Relaxed structures: Bi2O3

In Bi2O3, one Bi atom in 16 (3-fold site) was replaced by As or Sb. All runs used one cell of 40 atoms, in which the atoms and the lattice relaxed.

As substituting for Bi (3-fold site) in Bi2O3 (P31c), 1 in 16, relaxed in r2SCAN:
{"group": "P3", "cell": {"a": 7.774, "c": 12.196}, "sites": [["As", "1b", "1/3", "2/3", 0.5198], ["Bi", "1b", "1/3", "2/3", 0.9996], ["Bi", "1c", "2/3", "1/3", 0.2516], ["Bi", "1c", "2/3", "1/3", 0.7552], ["Bi", "3d", 0.1562, 0.8187, 0.759], ["Bi", "3d", 0.1567, 0.8151, 0.2554], ["Bi", "3d", 0.3398, 0.2134, 0.4967], ["Bi", "3d", 0.3473, 0.209, 0.0029], ["O", "3d", 0.0784, 0.5857, 0.098], ["O", "3d", 0.1049, 0.2416, 0.4327], ["O", "3d", 0.1082, 0.6059, 0.5931], ["O", "3d", 0.1159, 0.2484, 0.9398], ["O", "3d", 0.2517, 0.121, 0.1974], ["O", "3d", 0.2529, 0.1231, 0.7019], ["O", "3d", 0.4968, 0.4145, 0.3539], ["O", "3d", 0.503, 0.4248, 0.8559]]}

As substituting for Bi (3-fold site) in Bi2O3 (P31c), 1 in 16, relaxed in PBEsol:
{"group": "P3", "cell": {"a": 7.669, "c": 11.972}, "sites": [["As", "1b", "1/3", "2/3", 0.5201], ["Bi", "1b", "1/3", "2/3", 0.9981], ["Bi", "1c", "2/3", "1/3", 0.2461], ["Bi", "1c", "2/3", "1/3", 0.7487], ["Bi", "3d", 0.1581, 0.8116, 0.756], ["Bi", "3d", 0.1592, 0.8074, 0.2558], ["Bi", "3d", 0.3459, 0.1997, 0.4986], ["Bi", "3d", 0.3504, 0.1989, 0.0053], ["O", "3d", 0.0731, 0.5689, 0.102], ["O", "3d", 0.1005, 0.5849, 0.5976], ["O", "3d", 0.1123, 0.2472, 0.4384], ["O", "3d", 0.1191, 0.2533, 0.9441], ["O", "3d", 0.255, 0.1223, 0.1948], ["O", "3d", 0.256, 0.1244, 0.694], ["O", "3d", 0.504, 0.4272, 0.3525], ["O", "3d", 0.5052, 0.4331, 0.8519]]}

As substituting for Bi (3-fold site) in Bi2O3 (P31c), 1 in 16, relaxed in HSE06 (doubtful: the cells may differ in a second way, such as a distortion that only some of them made, so their differences needn't come from the stated change):
{"group": "P3", "cell": {"a": 7.899, "c": 12.632}, "sites": [["As", "1b", "1/3", "2/3", 0.5149], ["Bi", "1b", "1/3", "2/3", 0.9984], ["Bi", "1c", "2/3", "1/3", 0.2634], ["Bi", "1c", "2/3", "1/3", 0.7681], ["Bi", "3d", 0.1578, 0.8315, 0.7625], ["Bi", "3d", 0.1591, 0.8304, 0.2556], ["Bi", "3d", 0.3354, 0.2327, 0.4898], ["Bi", "3d", 0.3469, 0.227, 0.9967], ["O", "3d", 0.0863, 0.6047, 0.0893], ["O", "3d", 0.1026, 0.24, 0.4208], ["O", "3d", 0.1173, 0.2477, 0.9297], ["O", "3d", 0.1187, 0.6285, 0.5837], ["O", "3d", 0.2535, 0.1241, 0.208], ["O", "3d", 0.2552, 0.1253, 0.7172], ["O", "3d", 0.503, 0.4154, 0.3608], ["O", "3d", 0.5121, 0.4258, 0.8661]]}

Sb substituting for Bi (3-fold site) in Bi2O3 (P31c), 1 in 16, relaxed in r2SCAN:
{"group": "P3", "cell": {"a": 7.801, "c": 12.141}, "sites": [["Bi", "1b", "1/3", "2/3", 0.0012], ["Bi", "1c", "2/3", "1/3", 0.2512], ["Bi", "1c", "2/3", "1/3", 0.7531], ["Bi", "3d", 0.1474, 0.8079, 0.756], ["Bi", "3d", 0.1477, 0.8056, 0.2548], ["Bi", "3d", 0.3404, 0.2012, 0.5011], ["Bi", "3d", 0.343, 0.201, 0.0041], ["O", "3d", 0.0796, 0.5871, 0.1004], ["O", "3d", 0.0917, 0.5947, 0.5975], ["O", "3d", 0.1116, 0.2445, 0.4399], ["O", "3d", 0.1159, 0.2482, 0.942], ["O", "3d", 0.2494, 0.1177, 0.1942], ["O", "3d", 0.25, 0.1185, 0.6961], ["O", "3d", 0.4926, 0.4101, 0.3522], ["O", "3d", 0.4957, 0.4168, 0.8526], ["Sb", "1b", "1/3", "2/3", 0.5084]]}

Sb substituting for Bi (3-fold site) in Bi2O3 (P31c), 1 in 16, relaxed in PBEsol:
{"group": "P3", "cell": {"a": 7.69, "c": 11.974}, "sites": [["Bi", "1b", "1/3", "2/3", 0.9982], ["Bi", "1c", "2/3", "1/3", 0.247], ["Bi", "1c", "2/3", "1/3", 0.7487], ["Bi", "3d", 0.1545, 0.8072, 0.7546], ["Bi", "3d", 0.1551, 0.8048, 0.2547], ["Bi", "3d", 0.3477, 0.1973, 0.5012], ["Bi", "3d", 0.3491, 0.1976, 0.0043], ["O", "3d", 0.0743, 0.5715, 0.1024], ["O", "3d", 0.0857, 0.5778, 0.5992], ["O", "3d", 0.1166, 0.2507, 0.4421], ["O", "3d", 0.1194, 0.2535, 0.9435], ["O", "3d", 0.2545, 0.1209, 0.1943], ["O", "3d", 0.2551, 0.1218, 0.6944], ["O", "3d", 0.5026, 0.4259, 0.3527], ["O", "3d", 0.5035, 0.43, 0.8524], ["Sb", "1b", "1/3", "2/3", 0.5052]]}

Sb substituting for Bi (3-fold site) in Bi2O3 (P31c), 1 in 16, relaxed in HSE06 (doubtful: the cells may differ in a second way, such as a distortion that only some of them made, so their differences needn't come from the stated change):
{"group": "P3", "cell": {"a": 7.939, "c": 12.629}, "sites": [["Bi", "1b", "1/3", "2/3", 0.9984], ["Bi", "1c", "2/3", "1/3", 0.2652], ["Bi", "1c", "2/3", "1/3", 0.768], ["Bi", "3d", 0.1553, 0.8301, 0.7599], ["Bi", "3d", 0.1559, 0.829, 0.2571], ["Bi", "3d", 0.3393, 0.2271, 0.4916], ["Bi", "3d", 0.3443, 0.2265, 0.9951], ["O", "3d", 0.0884, 0.611, 0.0886], ["O", "3d", 0.1017, 0.6216, 0.585], ["O", "3d", 0.11, 0.2422, 0.4235], ["O", "3d", 0.1168, 0.2469, 0.9267], ["O", "3d", 0.2535, 0.1228, 0.2115], ["O", "3d", 0.254, 0.1232, 0.7155], ["O", "3d", 0.5067, 0.4172, 0.3633], ["O", "3d", 0.511, 0.4231, 0.8658], ["Sb", "1b", "1/3", "2/3", 0.5034]]}
